Crystal record: Mg3Zn2CdTe6 (P31m)

This crystal was derived from MgZnTe2 (P3m1; itself made from ZnTe by substitution) by replacing 33.3% of the Zn by Cd in an ordered pattern.

Method
Our DFT code relaxed the cell in r2SCAN, with our DFT code's soft PAW datasets, plane waves to 500 eV, Gaussian smearing of 0.02 eV. That geometry also served for the hybrid HSE06 (VASP). A copy was also relaxed with PBEsol (our DFT code).

Computing times, on virtual CPUs of a shared Intel Xeon (Granite Rapids) server
Method | k-points | One run
r2SCAN (our DFT code) | 3×4×4 | 2.7 min on 1 CPU
r2SCAN (GPAW) | 3×4×4 | not given
PBEsol (our DFT code) | 3×4×4 | 2.2 min on 1 CPU
TPSS (VASP) | 3×4×4 | not given
HSE06 (VASP) | 2×2×2 | not given
One run is the wall time to compute the 12-atom cell from scratch, at fixed geometry with those k-points, plus any analysis of its bands, orbitals and charges, which differs between methods.

Spin-orbit coupling is left out of the properties listed below, though the crystal holds Te.

Structure
{"space_group": "P31m (No. 157)", "abc_angstrom": [7.778, 7.778, 7.381], "angles": [90, 90, 120], "sites": [["Mg", "3c", 0, 0.6613, 0], ["Cd", "1a", 0, 0, 0.5002], ["Zn", "2b", 0.3333, 0.6667, 0.4992], ["Te", "3c", 0, 0.6491, 0.6194], ["Te", "1a", 0, 0, 0.1147], ["Te", "2b", 0.3333, 0.6667, 0.1393]]}

Properties
Property | Method and value
Band gap (eV) | r2SCAN gives 1.85, HSE06 gives 2.18, PBEsol gives 1.30
Formation energy (eV/atom) | r2SCAN gives −0.799, PBEsol gives −0.595
Volume per atom (Å³) | r2SCAN gives 32.22, PBEsol gives 31.58
Bulk modulus (GPa) | PBEsol gives 41
Harmonic-mean electron mass (m_e) | r2SCAN gives 0.144, PBEsol gives 0.111
Harmonic-mean hole mass (m_e) | r2SCAN gives 0.34, PBEsol gives 0.28

In r2SCAN the gap is direct in this ordered cell; the valence edge is mainly Te p; the conduction edge is mainly Zn s and Te s.

Stability
At 0 K, PBEsol finds no imaginary vibration at the zone centre. Its r2SCAN energy of mixing from MgZnTe2 and MgCdTe2 in the P3m1 structure is −4 meV/atom.